Computed properties of BaAlAu2Ga (I-4m2)

This crystal was modelled from BaMgAu2Ga (I-4m2) by replacing Mg by Al.

How was it computed?
Structure relaxed by r2SCAN in a DFT program. Relaxed separately: PBEsol.

Computing times, on virtual CPUs of a shared AMD EPYC server
Method | k-points | One run
r2SCAN | 9×9×9 | 76 s on 1 CPU
PBEsol | 9×9×9 | 43 s on 1 CPU
r2SCAN+D3(BJ)-ATM+SOC | 9×9×9 | 99 s on 2 CPUs
HSE06 | 7×7×7 | 98 s on 4 CPUs
HSE12 | 7×7×7 | 1.7 min on 4 CPUs
One run is the wall time to compute the 5-atom cell from scratch, at fixed geometry with those k-points, plus any analysis of its bands, orbitals and charges, which differs between methods.

The plasma energy is the unscreened one, from the bands' slopes on the Fermi surface, which was sampled on a fine grid of its own, and not on the k-mesh. It is not the plasmon's energy, which is shifted by transitions between bands. Among metals that have been measured, Drude fits to optical data mostly come within 10% of such values for simple and noble metals. They are up to about 40% lower for transition metals and their compounds, and lower still for strongly correlated ones. The mean over directions is a root mean square, and can be far from the value in any one direction: here the values in the basal plane and along c differ by a factor of up to 1.5. Spin-orbit coupling can matter with Au: in tests on metals with 5d elements, it lowered the plasma energy by 5% typically and 17% at most. The resistivity is only the part that phonons cause in a perfect, ordered crystal, by the Boltzmann equation with harmonic phonons and no thermal expansion. In tests, half of 74 compounds measured 1.1 to 2 times r2SCAN's value, or 1.2 to 2.1 times PBEsol's, in part from their defects. A quarter measured more, carbides often several times as much, and a few about a third less than was computed. Spin-orbit coupling is left out, and can matter with Au: in tests with Ta, W, Re, Ir and Pt, leaving it out put the resistivity 4 to 36% low. The mean over directions is the inverse of the mean conductivity, and is near a polycrystal's value.

Where are the atoms?
The crystal is tetragonal (I-4m2). Its primitive cell in extended XYZ format, in Å:
5
Lattice="0 -4.5091 0 -4.5091 0 0 2.2545 -2.2545 -5.7179" pbc="T T T"
Al 0 -2.255 -2.859
Ga -2.255 -4.509 -2.859
Ba 0 0 0
Au -2.255 -2.255 -1.545
Au 0 -4.509 -4.172

What does the calculation predict?
Property | Method and value
Formation energy (eV/atom) | r2SCAN gives −0.634, PBEsol gives −0.599
Volume per atom (Å³) | r2SCAN gives 23.25, PBEsol gives 22.34
Resistivity from phonons at 300 K (mean over directions), in μΩ cm | PBEsol gives 30.2
Drude plasma energy (mean over directions), in eV | r2SCAN gives 5.24, PBEsol gives 5.27

It has no band gap in r2SCAN. It has none in HSE06 or HSE12 either.

What is known of its stability?
At 0 K, PBEsol finds no imaginary vibration in a supercell of 135 atoms.